Computed properties of PdZnPb2O6 (R3)

PdZnPb2O6 was derived from CuZnSn2O6 (R3; itself made from ZnGeO3 by substitution) by replacing Sn by Pb, then replacing Cu by Pd.

We optimised the atoms and lattice with plane-wave PBE in VASP, keeping the symmetry. We then ran r2SCAN (VASP) on the result. For comparison we relaxed it with the machine-learned potential SevenNet-0.

Computing times, on virtual CPUs of a shared server
Method | k-points | One run
PBE (VASP) | 7×7×7 | 89 s on 8 CPUs
r2SCAN (VASP) | 7×7×7 | 8.2 min on 4 CPUs
SevenNet-0 | n/a | under 1 s on 1 CPU
One run is the wall time to compute the 10-atom cell from scratch, at fixed geometry with those k-points, plus any analysis of its bands, orbitals and charges, which differs between methods.

Spin-orbit coupling is left out of the properties listed below, though the crystal holds Pb. In PBE, the conduction edge lies off the points of symmetry and was only roughly located, which at times puts the electron mass 10% or more off. In PBE, the valence edge lies off the points of symmetry and was only roughly located, which at times puts the hole mass 10% or more off.

Trigonal, R3 (No. 146, hexagonal axes), with a = 5.614 Å, c = 14.643 Å
O 9b (0.0866, 0.3375, 0.2672), 9b (0.3125, 0.2806, 0.1085)
Pd 3a (0, 0, 0.1941)
Zn 3a (0, 0, 0.7157)
Pb 3a (0, 0, 0.4956), 3a (0, 0, 0.9726)

Zn has 6 O at 2.05 to 2.37 Å; Pd has 6 O at 2.01 to 2.09 Å; Pb has 6 O at 2.25 to 2.60 Å.

Property | Method and value
Band gap (eV) | PBE gives 0.37, r2SCAN gives 0.54
Formation energy (eV/atom) | PBE gives −0.848, SevenNet-0 gives −0.868
Volume per atom (Å³) | PBE gives 13.32, SevenNet-0 gives 13.05
Bulk modulus (GPa) | SevenNet-0 gives 104
Harmonic-mean electron mass (m_e) | PBE gives 1.490, r2SCAN gives 1.706
Harmonic-mean hole mass (m_e) | PBE gives 1.46, r2SCAN gives 1.71
Shear modulus (GPa) | SevenNet-0 gives 37
Debye temperature from elasticity (K) | SevenNet-0 gives 294

In PBE the gap is nearly direct; the valence edge is mainly O p and Pb s; the conduction edge is mainly O p and Pd d. Local-orbital PBEsol in the program SIESTA disagrees on the band gap, giving 0.00 eV.

At 0 K, local-orbital PBEsol in the program SIESTA finds no imaginary vibration at the zone centre.